Relaxed structures: Ta3O7F

The amount of S in Ta3O7F was varied, by putting it in place of one O atom (site 3 of 3) in cells of 22 and 11 atoms. In each cell the atoms and the lattice relaxed.

Ta3O7F (Cmmm), relaxed in TPSSh (VASP):
{"group": "Cmmm", "cell": {"a": 6.468, "b": 10.745, "c": 3.856}, "sites": [["F", "2b", 0, 0.5, 0], ["O", "2d", 0, 0, 0.5], ["O", "4j", 0, 0.3141, 0.5], ["O", "8p", 0.1914, 0.1463, 0], ["Ta", "2a", 0, 0, 0], ["Ta", "4i", 0, 0.302, 0]]}

S substituting for O (site 3 of 3) in Ta3O7F (Cmmm), 7.14% S, relaxed in HSE06 (our DFT code):
22
Lattice="6.5248 0.1928 0 -3.4222 -5.6908 -3.7799 3.4222 5.6908 -3.7799" pbc="T T T"
O 3.159 -1.825 -5.715
O 3.486 2.238 -5.663
O 6.067 0.119 -5.648
F 0.559 -5.368 -3.78
S -1.971 -4.301 -3.78
O 2.12 -3.655 -3.78
Ta 0.205 -3.24 -3.78
Ta 3.329 -2.033 -3.78
O 5.304 -1.554 -3.78
O 1.276 -1.429 -3.78
F 3.396 0.168 -3.78
Ta 6.454 0.159 -3.78
O 1.216 1.525 -3.78
O 5.323 1.851 -3.78
Ta 3.259 2.228 -3.78
Ta 6.463 3.41 -3.78
O 8.524 3.935 -3.78
O 4.44 4.079 -3.78
Ta 9.504 5.667 -3.78
O 6.067 0.119 -1.912
O 3.486 2.238 -1.896
O 3.159 -1.825 -1.845

S substituting for O (site 3 of 3) in Ta3O7F (Cmmm), 7.14% S, relaxed in PBEsol (our DFT code):
22
Lattice="6.5159 0.1913 0 -3.4165 -5.6785 -3.7888 3.4165 5.6785 -3.7888" pbc="T T T"
O 3.161 -1.814 -5.725
O 6.041 0.117 -5.659
O 3.484 2.233 -5.677
F 0.547 -5.365 -3.789
S -1.963 -4.302 -3.789
O 2.12 -3.654 -3.789
Ta 0.202 -3.235 -3.789
Ta 3.326 -2.03 -3.789
O 5.296 -1.552 -3.789
O 1.286 -1.422 -3.789
F 3.399 0.164 -3.789
Ta 6.442 0.158 -3.789
O 1.225 1.515 -3.789
O 5.315 1.849 -3.789
Ta 3.251 2.214 -3.789
Ta 6.45 3.415 -3.789
O 8.507 3.925 -3.789
O 4.443 4.08 -3.789
Ta 9.489 5.655 -3.789
O 3.161 -1.814 -1.852
O 6.041 0.117 -1.918
O 3.484 2.233 -1.901

S substituting for O (site 3 of 3) in Ta3O7F (Cmmm), 7.14% S, relaxed in r2SCAN (our DFT code):
22
Lattice="6.5284 0.1913 0 -3.4227 -5.6903 -3.7865 3.4227 5.6903 -3.7865" pbc="T T T"
O 3.166 -1.818 -5.722
O 6.045 0.116 -5.655
O 3.5 2.242 -5.671
F 0.551 -5.381 -3.786
S -1.967 -4.315 -3.786
O 2.118 -3.658 -3.786
Ta 0.202 -3.243 -3.786
Ta 3.332 -2.036 -3.786
O 5.308 -1.56 -3.786
O 1.281 -1.421 -3.786
F 3.412 0.163 -3.786
Ta 6.452 0.158 -3.786
O 1.226 1.516 -3.786
O 5.33 1.858 -3.786
Ta 3.256 2.218 -3.786
Ta 6.462 3.423 -3.786
O 8.529 3.929 -3.786
O 4.449 4.091 -3.786
Ta 9.506 5.665 -3.786
O 3.166 -1.818 -1.851
O 6.045 0.116 -1.918
O 3.5 2.242 -1.902

S substituting for O (site 3 of 3) in Ta3O7F (Cmmm), 7.14% S, relaxed in TPSSh (VASP):
22
Lattice="6.5472 0.1903 0 -3.4312 -5.7072 -3.8055 3.4312 5.7072 -3.8055" pbc="T T T"
O 3.173 -1.838 -5.75
O 6.092 0.115 -5.687
O 3.496 2.251 -5.701
F 0.553 -5.391 -3.806
S -1.978 -4.313 -3.806
O 2.125 -3.675 -3.806
Ta 0.2 -3.253 -3.806
Ta 3.339 -2.039 -3.806
O 5.322 -1.558 -3.806
O 1.287 -1.433 -3.806
F 3.413 0.161 -3.806
Ta 6.475 0.157 -3.806
O 1.228 1.528 -3.806
O 5.339 1.852 -3.806
Ta 3.268 2.229 -3.806
Ta 6.481 3.428 -3.806
O 8.548 3.946 -3.806
O 4.46 4.093 -3.806
Ta 9.532 5.684 -3.806
O 3.173 -1.838 -1.861
O 6.092 0.115 -1.924
O 3.496 2.251 -1.91

S substituting for O (site 3 of 3) in Ta3O7F (Cmmm), 14.3% S, relaxed in HSE06 (our DFT code):
11
Lattice="0 0 3.7869 3.0437 -5.5908 0 3.6124 5.9363 0" pbc="T T T"
Ta 3.2 -2.168 0
O 1.013 -1.555 0
O 5.219 -1.648 0
Ta 6.183 0.127 0
F 4.05 0.449 0
S 1.457 1.411 0
O 5.646 2.187 0
Ta 3.674 2.553 0
O 3.134 -1.75 1.893
O 6.032 0.247 1.893
O 3.657 2.394 1.893

S substituting for O (site 3 of 3) in Ta3O7F (Cmmm), 14.3% S, relaxed in PBEsol (our DFT code):
11
Lattice="0 0 3.7954 3.042 -5.5681 0 3.597 5.9049 0" pbc="T T T"
Ta 3.189 -2.139 0
O 5.209 -1.649 0
O 1.032 -1.543 0
Ta 6.173 0.122 0
F 4.023 0.422 0
S 1.451 1.402 0
O 5.631 2.167 0
Ta 3.658 2.527 0
O 3.133 -1.724 1.898
O 6.005 0.241 1.898
O 3.65 2.363 1.898

S substituting for O (site 3 of 3) in Ta3O7F (Cmmm), 14.3% S, relaxed in r2SCAN (our DFT code):
11
Lattice="0 0 3.7926 3.0575 -5.58 0 3.6123 5.9158 0" pbc="T T T"
Ta 3.214 -2.152 0
O 5.238 -1.655 0
O 1.021 -1.546 0
Ta 6.198 0.122 0
F 4.048 0.425 0
S 1.46 1.399 0
O 5.655 2.178 0
Ta 3.679 2.535 0
O 3.146 -1.731 1.896
O 6.022 0.237 1.896
O 3.673 2.371 1.896

S substituting for O (site 3 of 3) in Ta3O7F (Cmmm), 14.3% S, relaxed in TPSSh (VASP):
11
Lattice="0 0 3.8103 3.0516 -5.6024 0 3.6208 5.948 0" pbc="T T T"
Ta 3.201 -2.158 0
O 5.233 -1.65 0
O 1.032 -1.557 0
Ta 6.202 0.13 0
F 4.051 0.439 0
S 1.457 1.418 0
O 5.657 2.185 0
Ta 3.677 2.55 0
O 3.145 -1.749 1.905
O 6.048 0.243 1.905
O 3.668 2.397 1.905
